LiAlBr4 (P-4m2)

This crystal was modelled from LiGaI4 (P-4m2; itself made from HgI2 by substitution) by replacing Ga by Al, then replacing I by Br.

PBE+D3(BJ): plane-wave DFT (GPAW), gave the structure
G0W0@LDA: many-body GW (ABINIT), at the PBE+D3(BJ) geometry
PET-OMat-S+D3(BJ): machine-learned potential, relaxed for itself

Computing times, on virtual CPUs of a shared server
Method | k-points | One run
PBE+D3(BJ) (GPAW) | 7×7×3 | 26 s on 2 CPUs
r2SCAN+rVV10 (VASP) | 7×7×3 | not given
PBE0 (PySCF) | 4×4×2 | not given
G0W0@LDA (ABINIT) | 3×3×2 | not given
PET-OMat-S+D3(BJ) | n/a | under 1 s on 1 CPU
One run is the wall time to compute the 6-atom cell from scratch, at fixed geometry with those k-points, plus any analysis of its bands, orbitals and charges, which differs between methods.

The cell's proportions changed by 23% as it relaxed. A machine-learned potential finds that this structure, once disturbed, distorts and gains at least 206 meV per atom. The G0W0@LDA gap is rough, as its k-mesh is coarse. The formation energy's elemental references include the Br2 molecule.

Method | Band gap (eV) | Formation energy (eV/atom) | Volume per atom (Å³) | Harmonic-mean electron mass (m_e)
PBE+D3(BJ) | 0.71 | −1.183 | 24.53 | 0.220
G0W0@LDA | 1.64 | n/a | n/a | n/a
PET-OMat-S+D3(BJ) | n/a | −1.232 | 24.22 | n/a

In PBE+D3(BJ) the gap is direct; the valence edge is mainly Br p; the conduction edge is mainly Al s and Br p. The hybrid PBE0 in the program PySCF disagrees on the band gap, giving 2.33 eV.

At 0 K, PBE+D3(BJ) finds a vibration that is very soft or unstable.

{"space_group": "P-4m2 (No. 115)", "abc_angstrom": [4.339, 4.339, 7.819], "angles": [90, 90, 90], "sites": [["Li", "1d", 0, 0, 0.5], ["Al", "1b", 0.5, 0.5, 0], ["Br", "2g", 0, 0.5, 0.1439], ["Br", "2g", 0.5, 0, 0.3315]]}